Relaxed structures: GeSi2O6

In GeSi2O6, a fraction x of the Si atoms was replaced by Hf. Every composition used one cell of 9 atoms with 2 of these sites, and the atoms and the lattice relaxed.

GeHfSiO6 (P2), unstable to distortion according to a learned potential, relaxed in PBEsol (GPAW):
{"group": "P2", "cell": {"a": 5.356, "b": 6.134, "c": 5.649, "beta": 117.32}, "sites": [["Ge", "1b", 0, 0.0112, 0.5], ["Hf", "1c", 0.5, 0.6631, 0], ["O", "2e", 0.1837, 0.848, 0.7819], ["O", "2e", 0.2222, 0.174, 0.4234], ["O", "2e", 0.4283, 0.4782, 0.2402], ["Si", "1d", 0.5, 0.3252, 0.5]]}
